Relaxed structures: In2AlAs3

A uniaxial stress strained In2AlAs3 along [100]. Positive strain is tensile. Indices refer to the conventional cell of the ordered crystal (Pm). On the cubic axes of the simpler crystal in which Al and In aren't told apart, [100] is of the type <211>. The atoms and the rest of the lattice relaxed, so that the only stress is the imposed one.

In2AlAs3 (Pm), relaxed in PBEsol (VASP):
{"group": "Pm", "cell": {"a": 7.281, "b": 4.209, "c": 10.295, "beta": 90.03}, "sites": [["Al", "1b", 0.5025, 0.5, 0.2504], ["Al", "1b", 0.8311, 0.5, 0.9166], ["As", "1a", 0.3342, 0, 0.6706], ["As", "1a", 0.6532, 0, 0.3274], ["As", "1a", 0.985, 0, 0.9886], ["As", "1b", 0.1792, 0.5, 0.3262], ["As", "1b", 0.5163, 0.5, 0.0105], ["As", "1b", 0.8324, 0.5, 0.6769], ["In", "1a", 0.3361, 0, 0.9241], ["In", "1a", 0.6675, 0, 0.5825], ["In", "1a", 0.9964, 0, 0.2437], ["In", "1b", 0.1661, 0.5, 0.5824]]}

In2AlAs3 (Pm), -2.4% uniaxial strain along [100], relaxed in r2SCAN (VASP):
{"group": "Pm", "cell": {"a": 7.124, "b": 4.251, "c": 10.361, "beta": 90.67}, "sites": [["Al", "1b", 0.5036, 0.5, 0.2502], ["Al", "1b", 0.8315, 0.5, 0.9164], ["As", "1a", 0.333, 0, 0.671], ["As", "1a", 0.6516, 0, 0.3274], ["As", "1a", 0.9827, 0, 0.9885], ["As", "1b", 0.1787, 0.5, 0.3268], ["As", "1b", 0.516, 0.5, 0.012], ["As", "1b", 0.8304, 0.5, 0.6785], ["In", "1a", 0.3379, 0, 0.9233], ["In", "1a", 0.6695, 0, 0.5816], ["In", "1a", 0.998, 0, 0.2423], ["In", "1b", 0.167, 0.5, 0.582]]}

In2AlAs3 (Pm), -2.4% uniaxial strain along [100], relaxed in PBEsol (VASP):
{"group": "Pm", "cell": {"a": 7.106, "b": 4.248, "c": 10.338, "beta": 90.77}, "sites": [["Al", "1b", 0.5035, 0.5, 0.2505], ["Al", "1b", 0.832, 0.5, 0.9162], ["As", "1a", 0.333, 0, 0.6711], ["As", "1a", 0.6518, 0, 0.3277], ["As", "1a", 0.9832, 0, 0.9887], ["As", "1b", 0.1776, 0.5, 0.3271], ["As", "1b", 0.5156, 0.5, 0.0117], ["As", "1b", 0.8305, 0.5, 0.6778], ["In", "1a", 0.3381, 0, 0.9235], ["In", "1a", 0.6695, 0, 0.5815], ["In", "1a", 0.9978, 0, 0.2424], ["In", "1b", 0.1673, 0.5, 0.582]]}

In2AlAs3 (Pm), -1.2% uniaxial strain along [100], relaxed in r2SCAN (VASP):
{"group": "Pm", "cell": {"a": 7.211, "b": 4.231, "c": 10.34, "beta": 90.3}, "sites": [["Al", "1b", 0.5032, 0.5, 0.2501], ["Al", "1b", 0.8312, 0.5, 0.9166], ["As", "1a", 0.3335, 0, 0.6708], ["As", "1a", 0.6523, 0, 0.3273], ["As", "1a", 0.9836, 0, 0.9885], ["As", "1b", 0.1795, 0.5, 0.3264], ["As", "1b", 0.5165, 0.5, 0.0114], ["As", "1b", 0.8313, 0.5, 0.678], ["In", "1a", 0.3369, 0, 0.9237], ["In", "1a", 0.6683, 0, 0.5821], ["In", "1a", 0.9973, 0, 0.243], ["In", "1b", 0.1664, 0.5, 0.5822]]}

In2AlAs3 (Pm), -1.2% uniaxial strain along [100], relaxed in PBEsol (VASP):
{"group": "Pm", "cell": {"a": 7.193, "b": 4.228, "c": 10.318, "beta": 90.38}, "sites": [["Al", "1b", 0.503, 0.5, 0.2504], ["Al", "1b", 0.8316, 0.5, 0.9164], ["As", "1a", 0.3336, 0, 0.6709], ["As", "1a", 0.6525, 0, 0.3276], ["As", "1a", 0.9842, 0, 0.9887], ["As", "1b", 0.1784, 0.5, 0.3267], ["As", "1b", 0.516, 0.5, 0.0111], ["As", "1b", 0.8315, 0.5, 0.6773], ["In", "1a", 0.3371, 0, 0.9238], ["In", "1a", 0.6685, 0, 0.582], ["In", "1a", 0.997, 0, 0.243], ["In", "1b", 0.1667, 0.5, 0.5822]]}

In2AlAs3 (Pm), +1.2% uniaxial strain along [100], relaxed in r2SCAN (VASP):
{"group": "Pm", "cell": {"a": 7.387, "b": 4.196, "c": 10.296, "beta": 90.36}, "sites": [["Al", "1b", 0.5024, 0.5, 0.7499], ["Al", "1b", 0.8306, 0.5, 0.0831], ["As", "1a", 0.3345, 0, 0.3297], ["As", "1a", 0.6536, 0, 0.673], ["As", "1a", 0.9851, 0, 0.0116], ["As", "1b", 0.1811, 0.5, 0.6744], ["As", "1b", 0.5172, 0.5, 0.9898], ["As", "1b", 0.8327, 0.5, 0.3229], ["In", "1a", 0.3351, 0, 0.0756], ["In", "1a", 0.6663, 0, 0.4169], ["In", "1a", 0.9962, 0, 0.7558], ["In", "1b", 0.1652, 0.5, 0.4173]]}

In2AlAs3 (Pm), +1.2% uniaxial strain along [100], relaxed in PBEsol (VASP):
{"group": "Pm", "cell": {"a": 7.368, "b": 4.191, "c": 10.272, "beta": 90.29}, "sites": [["Al", "1b", 0.5021, 0.5, 0.7495], ["Al", "1b", 0.8307, 0.5, 0.0831], ["As", "1a", 0.3347, 0, 0.3297], ["As", "1a", 0.654, 0, 0.6728], ["As", "1a", 0.9859, 0, 0.0115], ["As", "1b", 0.1799, 0.5, 0.6742], ["As", "1b", 0.5166, 0.5, 0.99], ["As", "1b", 0.833, 0.5, 0.3236], ["In", "1a", 0.3352, 0, 0.0756], ["In", "1a", 0.6665, 0, 0.4169], ["In", "1a", 0.9959, 0, 0.7558], ["In", "1b", 0.1654, 0.5, 0.4174]]}

In2AlAs3 (Pm), +2.4% uniaxial strain along [100], relaxed in r2SCAN (VASP):
{"group": "Pm", "cell": {"a": 7.474, "b": 4.18, "c": 10.272, "beta": 90.65}, "sites": [["Al", "1b", 0.5022, 0.5, 0.7498], ["Al", "1b", 0.8303, 0.5, 0.0829], ["As", "1a", 0.3349, 0, 0.33], ["As", "1a", 0.6543, 0, 0.6732], ["As", "1a", 0.9858, 0, 0.0117], ["As", "1b", 0.1818, 0.5, 0.6749], ["As", "1b", 0.5175, 0.5, 0.9903], ["As", "1b", 0.8333, 0.5, 0.3233], ["In", "1a", 0.3344, 0, 0.0753], ["In", "1a", 0.6653, 0, 0.4164], ["In", "1a", 0.9958, 0, 0.7552], ["In", "1b", 0.1645, 0.5, 0.417]]}

In2AlAs3 (Pm), +2.4% uniaxial strain along [100], relaxed in PBEsol (VASP):
{"group": "Pm", "cell": {"a": 7.455, "b": 4.175, "c": 10.246, "beta": 90.6}, "sites": [["Al", "1b", 0.5018, 0.5, 0.7493], ["Al", "1b", 0.8305, 0.5, 0.0828], ["As", "1a", 0.335, 0, 0.3301], ["As", "1a", 0.6548, 0, 0.6731], ["As", "1a", 0.9867, 0, 0.0117], ["As", "1b", 0.1807, 0.5, 0.6746], ["As", "1b", 0.517, 0.5, 0.9905], ["As", "1b", 0.8334, 0.5, 0.3239], ["In", "1a", 0.3346, 0, 0.0753], ["In", "1a", 0.6654, 0, 0.4164], ["In", "1a", 0.9956, 0, 0.7552], ["In", "1b", 0.1645, 0.5, 0.417]]}

In2AlAs3 (Pm), +2.4% uniaxial strain along [100], other dimensions held, relaxed in r2SCAN (VASP):
{"group": "Pm", "cell": {"a": 7.474, "b": 4.213, "c": 10.319, "beta": 90.05}, "sites": [["Al", "1b", 0.5023, 0.5, 0.7499], ["Al", "1b", 0.8302, 0.5, 0.0829], ["As", "1a", 0.3349, 0, 0.3301], ["As", "1a", 0.6544, 0, 0.6732], ["As", "1a", 0.9856, 0, 0.0116], ["As", "1b", 0.1818, 0.5, 0.6746], ["As", "1b", 0.5174, 0.5, 0.9902], ["As", "1b", 0.8332, 0.5, 0.3233], ["In", "1a", 0.3344, 0, 0.0755], ["In", "1a", 0.6653, 0, 0.4164], ["In", "1a", 0.9961, 0, 0.7553], ["In", "1b", 0.1646, 0.5, 0.417]]}

In2AlAs3 (Pm), +2.4% uniaxial strain along [100], other dimensions held, relaxed in PBEsol (VASP):
{"group": "Pm", "cell": {"a": 7.455, "b": 4.209, "c": 10.295, "beta": 90.03}, "sites": [["Al", "1b", 0.502, 0.5, 0.2505], ["Al", "1b", 0.8303, 0.5, 0.9171], ["As", "1a", 0.3349, 0, 0.6699], ["As", "1a", 0.655, 0, 0.327], ["As", "1a", 0.9865, 0, 0.9885], ["As", "1b", 0.1807, 0.5, 0.3256], ["As", "1b", 0.5168, 0.5, 0.0095], ["As", "1b", 0.8334, 0.5, 0.6761], ["In", "1a", 0.3346, 0, 0.9245], ["In", "1a", 0.6654, 0, 0.5835], ["In", "1a", 0.9959, 0, 0.2447], ["In", "1b", 0.1646, 0.5, 0.583]]}
